Orthorhombic MgPbSeTe from first principles

MgPbSeTe was built from CdHgSeTe (Pmm2; itself made from CdTe by substitution) by replacing Cd by Mg, then replacing Hg by Pb.

Method
PBEsol: plane-wave DFT (VASP), gave the structure
G0W0@PBE: many-body GW (ABINIT), at the PBEsol geometry
PET-MAD-S 1.6: machine-learned potential, relaxed for itself

Computing times, on virtual CPUs of a shared Intel Xeon server
Method | k-points | One run
PBEsol (VASP) | 7×7×5 | not given
HSE06@PBE (GPAW) | 4×4×3 | 99 s on 2 CPUs
G0W0@PBE (ABINIT) | 3×3×2 | not given
PET-MAD-S 1.6 | n/a | under 1 s on 1 CPU
One run is the wall time to compute the 4-atom cell from scratch, at fixed geometry with those k-points, plus any analysis of its bands, orbitals and charges, which differs between methods.

The cell's proportions changed by 79% as it relaxed. A machine-learned potential finds that this structure, once disturbed, distorts and gains at least 34 meV per atom. The G0W0@PBE k-mesh misses a band edge, which was reached by a step of 0.29 eV along the PBEsol bands. Spin-orbit coupling is left out of the properties listed below, though the crystal holds Pb and Te.

Structure
Orthorhombic, Pmm2 (No. 25), with a = 4.361 Å, b = 5.880 Å, c = 4.551 Å
Se 1b (0, 1/2, 0.812)
Mg 1d (1/2, 1/2, 0.492)
Te 1c (1/2, 0, 0.343)
Pb 1a (0, 0, 0.853)

Properties
Property | Method and value
Band gap (eV) | PBEsol gives 0.11, G0W0@PBE gives 0.42
Formation energy (eV/atom) | PBEsol gives −0.646, PET-MAD-S 1.6 gives −0.816
Volume per atom (Å³) | PBEsol gives 29.17, PET-MAD-S 1.6 gives 31.01
Bulk modulus (GPa) | PBEsol gives 35, PET-MAD-S 1.6 gives 33
Shear modulus (GPa) | PBEsol gives 22, PET-MAD-S 1.6 gives 17

LAK in the program VASP has no result, as it relaxes the crystal to another structure.

Stability
At 0 K, PBEsol finds no imaginary vibration at the zone centre, though PET-MAD-S 1.6 finds it unstable, with imaginary vibration in a supercell of 64 atoms (down to 33i cm⁻¹).